Crystal record: Be3Zn5S5Se3 (P3m1)

This crystal was derived from Mg3Zn5S5Se3 (P3m1; itself made from ZnS by substitution) by replacing Mg by Be.

How was it computed?
We optimised the atoms and lattice with plane-wave r2SCAN in our DFT code, keeping the symmetry. We then ran the hybrid HSE06 (our DFT code) on the result. For comparison we relaxed it with PBEsol (our DFT code).

Computing times, on virtual CPUs of a shared AMD EPYC server
Method | k-points | One run
r2SCAN (our DFT code) | 7×7×1 | 35 s on 1 CPU
PBEsol (our DFT code) | 7×7×1 | 30 s on 1 CPU
LAK (VASP) | 7×7×1 | not given
r2SCAN0 (VASP) | 4×4×1 | not given
HSE06 (our DFT code) | 4×4×1 | 2.4 min on 1 CPU
One run is the wall time to compute the 16-atom cell from scratch, at fixed geometry with those k-points, plus any analysis of its bands, orbitals and charges, which differs between methods.

The formation energy's elemental references include the S8 molecule.

Where are the atoms?
The crystal is trigonal (P3m1). Its primitive cell in fractional coordinates:
a, b, c = 3.75, 3.75, 24.702 Å; α, β, γ = 90°, 90°, 120°
Be 0.3333 0.6667 0.7515
Be 0.6667 0.3333 0.8621
Be 0 0 0.5134
S 0 0 0.5979
S 0.6667 0.3333 0.9465
S 0.3333 0.6667 0.8367
S 0.3333 0.6667 0.4883
S 0.6667 0.3333 0.7254
Zn 0.3333 0.6667 0.1182
Zn 0 0 0.9797
Zn 0.6667 0.3333 0.2563
Zn 0.3333 0.6667 0.3947
Zn 0.6667 0.3333 0.6313
Se 0.3333 0.6667 0.2161
Se 0.6667 0.3333 0.3542
Se 0 0 0.078

What does the calculation predict?
Property | r2SCAN | HSE06 | PBEsol
Band gap (eV) | 2.27 | 2.83 | 1.65
Formation energy (eV/atom) | −0.946 | n/a | −0.792
Volume per atom (Å³) | 18.81 | n/a | 18.46
Mean static permittivity | 8.7 | n/a | 9.1
Bulk modulus (GPa) | n/a | n/a | 77

In r2SCAN the gap is direct; the valence edge is mainly Se p. r2SCAN0 typically makes a semiconductor's gap 0.7 eV too wide. The hybrid r2SCAN0 in the program VASP disagrees on the band gap, giving 3.90 eV.

What is known of its stability?
At 0 K, r2SCAN finds no imaginary vibration at the zone centre.